Relaxed structures: Pd2Sn

In Pd2Sn, every Sn atom was replaced by Ge, Cd or Pb. Each began in the structure of Pd2Sn, and the atoms and the lattice relaxed within its symmetry.

Pd2Sn (P63/mmc), unstable to distortion according to a learned potential, relaxed in PBEsol (GPAW):
{"group": "P6_3/mmc", "cell": {"a": 4.502, "c": 5.612}, "sites": [["Pd", "2a", 0, 0, 0], ["Pd", "2c", "1/3", "2/3", 0.25], ["Sn", "2d", "1/3", "2/3", 0.75]]}

Pd2Sn (P63/mmc), unstable to distortion according to a learned potential, relaxed in AM05 (VASP):
{"group": "P6_3/mmc", "cell": {"a": 4.497, "c": 5.603}, "sites": [["Pd", "2a", 0, 0, 0], ["Pd", "2c", "1/3", "2/3", 0.25], ["Sn", "2d", "1/3", "2/3", 0.75]]}

Pd2Sn (P63/mmc), unstable to distortion according to a learned potential, relaxed in r2SCAN-L (VASP):
{"group": "P6_3/mmc", "cell": {"a": 4.562, "c": 5.699}, "sites": [["Pd", "2a", 0, 0, 0], ["Pd", "2c", "1/3", "2/3", 0.25], ["Sn", "2d", "1/3", "2/3", 0.75]]}

Pd2Ge (P63/mmc), unstable to distortion according to a learned potential, relaxed in AM05 (VASP):
{"group": "P6_3/mmc", "cell": {"a": 4.263, "c": 5.536}, "sites": [["Ge", "2d", "1/3", "2/3", 0.75], ["Pd", "2a", 0, 0, 0], ["Pd", "2c", "1/3", "2/3", 0.25]]}

Pd2Ge (P63/mmc), unstable to distortion according to a learned potential, relaxed in r2SCAN-L (VASP):
{"group": "P6_3/mmc", "cell": {"a": 4.315, "c": 5.682}, "sites": [["Ge", "2d", "1/3", "2/3", 0.75], ["Pd", "2a", 0, 0, 0], ["Pd", "2c", "1/3", "2/3", 0.25]]}

Pd2Cd (P63/mmc), unstable to distortion according to a learned potential, relaxed in PBEsol (GPAW):
{"group": "P6_3/mmc", "cell": {"a": 4.532, "c": 5.414}, "sites": [["Cd", "2d", "1/3", "2/3", 0.75], ["Pd", "2a", 0, 0, 0], ["Pd", "2c", "1/3", "2/3", 0.25]]}

Pd2Cd (P63/mmc), unstable to distortion according to a learned potential, relaxed in AM05 (VASP):
{"group": "P6_3/mmc", "cell": {"a": 4.537, "c": 5.421}, "sites": [["Cd", "2d", "1/3", "2/3", 0.75], ["Pd", "2a", 0, 0, 0], ["Pd", "2c", "1/3", "2/3", 0.25]]}

Pd2Cd (P63/mmc), unstable to distortion according to a learned potential, relaxed in r2SCAN-L (VASP):
{"group": "P6_3/mmc", "cell": {"a": 4.612, "c": 5.517}, "sites": [["Cd", "2d", "1/3", "2/3", 0.75], ["Pd", "2a", 0, 0, 0], ["Pd", "2c", "1/3", "2/3", 0.25]]}

Pd2Pb (P63/mmc), relaxed in r2SCAN (VASP):
{"group": "P6_3/mmc", "cell": {"a": 4.659, "c": 5.751}, "sites": [["Pb", "2d", "1/3", "2/3", 0.75], ["Pd", "2a", 0, 0, 0], ["Pd", "2c", "1/3", "2/3", 0.25]]}

Pd2Pb (P63/mmc), relaxed in PBEsol (GPAW):
{"group": "P6_3/mmc", "cell": {"a": 4.614, "c": 5.686}, "sites": [["Pb", "2d", "1/3", "2/3", 0.75], ["Pd", "2a", 0, 0, 0], ["Pd", "2c", "1/3", "2/3", 0.25]]}

Pd2Pb (P63/mmc), relaxed in AM05 (VASP):
{"group": "P6_3/mmc", "cell": {"a": 4.61, "c": 5.68}, "sites": [["Pb", "2d", "1/3", "2/3", 0.75], ["Pd", "2a", 0, 0, 0], ["Pd", "2c", "1/3", "2/3", 0.25]]}

Pd2Pb (P63/mmc), relaxed in r2SCAN-L (VASP):
{"group": "P6_3/mmc", "cell": {"a": 4.693, "c": 5.783}, "sites": [["Pb", "2d", "1/3", "2/3", 0.75], ["Pd", "2a", 0, 0, 0], ["Pd", "2c", "1/3", "2/3", 0.25]]}

Pd2Ge (P63/mmc), held on the lattice of Pd2Sn, relaxed in r2SCAN (VASP):
{"group": "P6_3/mmc", "cell": {"a": 4.535, "c": 5.668}, "sites": [["Ge", "2d", "1/3", "2/3", 0.75], ["Pd", "2a", 0, 0, 0], ["Pd", "2c", "1/3", "2/3", 0.25]]}

Pd2Ge (P63/mmc), held on the lattice of Pd2Sn, relaxed in PBEsol (GPAW):
{"group": "P6_3/mmc", "cell": {"a": 4.502, "c": 5.612}, "sites": [["Ge", "2d", "1/3", "2/3", 0.75], ["Pd", "2a", 0, 0, 0], ["Pd", "2c", "1/3", "2/3", 0.25]]}

Pd2Ge (P63/mmc), held on the lattice of Pd2Sn, relaxed in AM05 (VASP):
{"group": "P6_3/mmc", "cell": {"a": 4.497, "c": 5.603}, "sites": [["Ge", "2d", "1/3", "2/3", 0.75], ["Pd", "2a", 0, 0, 0], ["Pd", "2c", "1/3", "2/3", 0.25]]}

Pd2Ge (P63/mmc), held on the lattice of Pd2Sn, relaxed in r2SCAN-L (VASP):
{"group": "P6_3/mmc", "cell": {"a": 4.562, "c": 5.698}, "sites": [["Ge", "2d", "1/3", "2/3", 0.75], ["Pd", "2a", 0, 0, 0], ["Pd", "2c", "1/3", "2/3", 0.25]]}
